CaMg2Ni3H9 (P-3m1)

CaMg2Ni3H9 was modelled from CaNiH3 (Pm-3m) by replacing 66.7% of the Ca by Mg in an ordered pattern.

Method
VASP relaxed the cell in PBEsol, with PBE PAW potentials (H, Mg, Ca_sv, Ni), a 520 eV cutoff, Gaussian smearing of 0.1 eV. A copy was also relaxed with the machine-learned potential MACE-MPA-0.

Computing times, on virtual CPUs of a shared server
Method | k-points | One run
PBEsol (VASP) | 8×8×6 | 2.7 min on 1 CPU
MACE-MPA-0 | n/a | under 1 s on 1 CPU
One run is the wall time to compute the 15-atom cell from scratch, at fixed geometry with those k-points, plus any analysis of its bands, orbitals and charges, which differs between methods.

The density of states is a broadened average over interpolated bands, and can be 20% or more from the value at the Fermi level itself. The properties listed below are for a state with no moment on Ni.

Structure
The crystal is trigonal (P-3m1). Its primitive cell in fractional coordinates:
a, b, c = 4.743, 4.743, 5.879 Å; α, β, γ = 90°, 90°, 60°
H 0.6667 0.1667 0.1667
H 0.9984 0.5008 0.5006
H 0.3349 0.8325 0.8327
H 0.8325 0.3349 0.8327
H 0.1667 0.6667 0.1667
H 0.5008 0.9984 0.5006
H 0.8325 0.8325 0.8327
H 0.1667 0.1667 0.1667
H 0.5008 0.5008 0.5006
Mg 0.3333 0.3333 0.8306
Mg 0 0 0.5028
Ca 0.6667 0.6667 0.1667
Ni 0 0 0.9888
Ni 0.3333 0.3333 0.3445
Ni 0.6667 0.6667 0.6667

Stability
At 0 K, MACE-MPA-0 finds no imaginary vibration in a supercell of 60 atoms.

Properties
Property | Method and value
Formation energy (eV/atom) | PBEsol gives −0.352, MACE-MPA-0 gives −0.321
Volume per atom (Å³) | PBEsol gives 7.64, MACE-MPA-0 gives 7.93
Bulk modulus (GPa) | MACE-MPA-0 gives 94
Density of states within 0.4 eV of E_F (states/eV per atom) | PBEsol gives 0.13

It has no band gap in PBEsol, and the states at the Fermi level are mainly Ni d.